Tetragonal BaZnAg3 from first principles

This crystal was built from BaZnIn3 (I4mm) by replacing In by Ag.

We optimised the atoms and lattice with plane-wave r2SCAN, keeping the symmetry. For comparison we relaxed it with the hybrid HSE06, PBEsol and the machine-learned potential PET-OMat-S.

Computing times, on virtual CPUs of a shared AMD EPYC server
Method | k-points | One run
r2SCAN | 9×9×9 | 79 s on 1 CPU
PBEsol | 9×9×9 | 47 s on 1 CPU
r2SCAN+SOC | 9×9×9 | 85 s on 2 CPUs
HSE06 | 7×7×7 | 65 s on 6 CPUs
HISS | 7×7×7 | 53 s on 6 CPUs
PET-OMat-S | n/a | under 1 s on 1 CPU
One run is the wall time to compute the 5-atom cell from scratch, at fixed geometry with those k-points, plus any analysis of its bands, orbitals and charges, which differs between methods.

HSE06 tends to make a metal's bands too wide and its moments too large, so a GGA is often nearer to measurement. The density of states is a broadened average over interpolated bands, and can be 20% or more from the value at the Fermi level itself.

Tetragonal, I4mm (No. 107), with a = 4.763 Å, c = 10.552 Å
Zn 2a (0, 0, 0.6290)
Ag 2a (0, 0, 0.3810), 4b (0, 1/2, 0.2384)
Ba 2a (0, 0, 0.9939)

Formation energy (eV/atom): r2SCAN gives −0.189, HSE06 gives −0.176, PBEsol gives −0.158, PET-OMat-S gives −0.208
Volume per atom (Å³): r2SCAN gives 23.94, HSE06 gives 24.90, PBEsol gives 22.98, PET-OMat-S gives 24.86
Bulk modulus (GPa): HSE06 gives 44, PBEsol gives 57, PET-OMat-S gives 47
Density of states at E_F (states/eV per atom): r2SCAN gives 0.38, HSE06 gives 0.35, PBEsol gives 0.40
Shear modulus (GPa): HSE06 gives 10, PBEsol gives 12, PET-OMat-S gives 12
Debye temperature from elasticity (K): HSE06 gives 136, PBEsol gives 152, PET-OMat-S gives 151
Highest phonon at Γ (cm⁻¹): r2SCAN gives 155, HSE06 gives 146, PBEsol gives 168, PET-OMat-S gives 150

It has no band gap in r2SCAN. It has none in HSE06 or HISS either.

At 0 K, r2SCAN finds no imaginary vibration at the zone centre, though PET-OMat-S finds a vibration that is very soft or unstable.